Relaxed structures: CoPtSe4

Sheets with different numbers of (100) layers were taken from layered CoPtSe4, stacked as in the bulk. Indices refer to the conventional cell of the ordered crystal (P2/m). On the hexagonal axes of the simpler crystal in which Co and Pt aren't told apart, (100) is of the type {0001}. Each sheet stands free in vacuum, and its atoms and in-plane lattice relaxed.

CoPtSe4 (P2/m), relaxed in optPBE-vdW (VASP):
{"group": "P2/m", "cell": {"a": 5.123, "b": 3.68, "c": 6.406, "beta": 90.59}, "sites": [["Co", "1a", 0, 0, 0], ["Pt", "1f", 0, 0.5, 0.5], ["Se", "2m", 0.2522, 0, 0.3189], ["Se", "2n", 0.2415, 0.5, 0.8507]]}

CoPtSe4 (P2/m), relaxed in LDA (SIESTA):
{"group": "P2/m", "cell": {"a": 4.911, "b": 3.601, "c": 6.306, "beta": 90.65}, "sites": [["Co", "1a", 0, 0, 0], ["Pt", "1f", 0, 0.5, 0.5], ["Se", "2m", 0.2622, 0, 0.3161], ["Se", "2n", 0.2475, 0.5, 0.8521]]}

A sheet of CoPtSe4 (P2/m), 1 layer, relaxed in r2SCAN+rVV10 (our DFT code):
6
Lattice="6.0883 0 0 0 3.4802 0 0 0 15.6013" pbc="T T F"
Se 1.918 0 6.42
Se 5.156 1.74 6.459
Co 0 0 7.801
Pt 3.044 1.74 7.801
Se 0.932 1.74 9.143
Se 4.17 0 9.182

A sheet of CoPtSe4 (P2/m), 1 layer, relaxed in rVV10 (our DFT code):
6
Lattice="6.2383 0 0 0 3.5593 0 0 0 15.6013" pbc="T T F"
Se 1.956 0 6.404
Se 5.287 1.78 6.447
Co 0 0 7.801
Pt 3.119 1.78 7.801
Se 4.282 0 9.197
Se 0.951 1.78 9.155

A sheet of CoPtSe4 (P2/m), 1 layer, relaxed in optPBE-vdW (VASP):
6
Lattice="6.2099 0 0 0 3.5427 0 0 0 15.6013" pbc="T T F"
Se 1.949 0 6.409
Se 5.262 1.771 6.452
Co 0 0 7.801
Pt 3.105 1.771 7.801
Se 0.948 1.771 9.149
Se 4.261 0 9.192

A sheet of CoPtSe4 (P2/m), 1 layer, relaxed in LDA (SIESTA):
6
Lattice="6.1143 0 0 0 3.4663 0 0 0 15.6013" pbc="T T F"
Se 1.899 0 6.411
Se 5.188 1.733 6.469
Co 0 0 7.801
Pt 3.057 1.733 7.801
Se 0.926 1.733 9.133
Se 4.215 0 9.19

A sheet of CoPtSe4 (P2/m), 2 layers, relaxed in r2SCAN+rVV10 (our DFT code):
12
Lattice="6.222 0 0 0 3.584 0 0 0 20.693" pbc="T T F"
Se 1.973 0 6.502
Se 5.27 1.792 6.544
Co 6.218 0 7.835
Pt 3.109 1.792 7.828
Se 4.242 0 9.116
Se 0.936 1.792 9.053
Se 2.025 0 11.577
Se 5.331 1.792 11.64
Co 0.048 0 12.858
Pt 3.158 1.792 12.865
Se 0.996 1.792 14.149
Se 4.294 0 14.191

A sheet of CoPtSe4 (P2/m), 2 layers, relaxed in rVV10 (our DFT code):
12
Lattice="6.3676 0 0 0 3.6507 0 0 0 20.693" pbc="T T F"
Se 2.014 0 6.436
Se 5.404 1.825 6.481
Co 0.005 0 7.79
Pt 3.192 1.825 7.781
Se 0.972 1.825 9.034
Se 4.362 0 9.097
Se 2.051 0 11.596
Se 5.441 1.825 11.659
Co 0.04 0 12.903
Pt 3.221 1.825 12.912
Se 1.009 1.825 14.212
Se 4.399 0 14.257

A sheet of CoPtSe4 (P2/m), 2 layers, relaxed in optPBE-vdW (VASP):
12
Lattice="6.3361 0 0 0 3.6368 0 0 0 20.693" pbc="T T F"
Se 2.002 0 6.43
Se 5.371 1.818 6.475
Co 6.334 0 7.779
Pt 3.169 1.818 7.77
Se 0.958 1.818 9.017
Se 4.331 0 9.079
Se 2.05 0 11.614
Se 5.423 1.818 11.676
Co 0.047 0 12.914
Pt 3.212 1.818 12.923
Se 1.01 1.818 14.218
Se 4.379 0 14.263

A sheet of CoPtSe4 (P2/m), 2 layers, relaxed in LDA (SIESTA):
12
Lattice="6.2595 0 0 0 3.5567 0 0 0 20.693" pbc="T T F"
Se 1.945 0 6.555
Se 5.294 1.778 6.606
Co 6.243 0 7.882
Pt 3.122 1.778 7.887
Se 0.93 1.778 9.099
Se 4.291 0 9.187
Se 2.013 0 11.506
Se 5.374 1.778 11.594
Co 0.061 0 12.811
Pt 3.182 1.778 12.806
Se 4.359 0 14.138
Se 1.01 1.778 14.087

A sheet of CoPtSe4 (P2/m), 3 layers, relaxed in r2SCAN+rVV10 (our DFT code):
18
Lattice="6.2495 0 0 0 3.596 0 0 0 25.7847" pbc="T T F"
Se 1.991 0 6.543
Se 5.306 1.798 6.586
Co 0.01 0 7.877
Pt 3.136 1.798 7.862
Se 4.273 0 9.137
Se 0.959 1.798 9.081
Se 2.026 0 11.601
Se 5.346 1.798 11.658
Co 0.044 0 12.892
Pt 3.169 1.798 12.892
Se 0.993 1.798 14.127
Se 4.312 0 14.184
Se 2.065 0 16.648
Se 5.379 1.798 16.703
Co 0.079 0 17.908
Pt 3.202 1.798 17.923
Se 4.347 0 19.242
Se 1.032 1.798 19.198

A sheet of CoPtSe4 (P2/m), 3 layers, relaxed in rVV10 (our DFT code):
18
Lattice="6.3878 0 0 0 3.6673 0 0 0 25.7847" pbc="T T F"
Se 2.035 0 6.435
Se 5.437 1.834 6.482
Co 0.019 0 7.789
Pt 3.216 1.834 7.772
Se 0.99 1.834 9.02
Se 4.384 0 9.076
Se 2.064 0 11.575
Se 5.466 1.834 11.636
Co 0.045 0 12.892
Pt 3.239 1.834 12.892
Se 1.013 1.834 14.149
Se 4.414 0 14.21
Se 2.094 0 16.708
Se 5.489 1.834 16.764
Co 0.072 0 17.996
Pt 3.263 1.834 18.012
Se 4.443 0 19.35
Se 1.041 1.834 19.303

A sheet of CoPtSe4 (P2/m), 3 layers, relaxed in optPBE-vdW (VASP):
18
Lattice="6.3595 0 0 0 3.6507 0 0 0 25.7847" pbc="T T F"
Se 2.017 0 6.409
Se 5.4 1.825 6.454
Pt 3.19 1.825 7.742
Co 0.008 0 7.758
Se 4.354 0 9.039
Se 0.975 1.825 8.984
Se 2.055 0 11.581
Se 5.441 1.825 11.639
Co 0.045 0 12.892
Pt 3.225 1.825 12.892
Se 1.009 1.825 14.145
Se 4.394 0 14.204
Se 2.095 0 16.746
Se 5.475 1.825 16.801
Co 0.082 0 18.026
Pt 3.259 1.825 18.043
Se 1.049 1.825 19.33
Se 4.433 0 19.376

A sheet of CoPtSe4 (P2/m), 3 layers, relaxed in LDA (SIESTA):
18
Lattice="6.2733 0 0 0 3.5741 0 0 0 25.7847" pbc="T T F"
Se 1.954 0 6.649
Se 5.315 1.787 6.705
Co 6.262 0 7.98
Pt 3.133 1.787 7.973
Se 0.94 1.787 9.184
Se 4.3 0 9.26
Se 2.007 0 11.588
Se 5.374 1.787 11.664
Co 0.045 0 12.892
Pt 3.181 1.787 12.892
Se 0.989 1.787 14.121
Se 4.355 0 14.197
Se 2.063 0 16.525
Se 5.422 1.787 16.601
Co 0.1 0 17.805
Pt 3.23 1.787 17.811
Se 4.409 0 19.135
Se 1.048 1.787 19.08
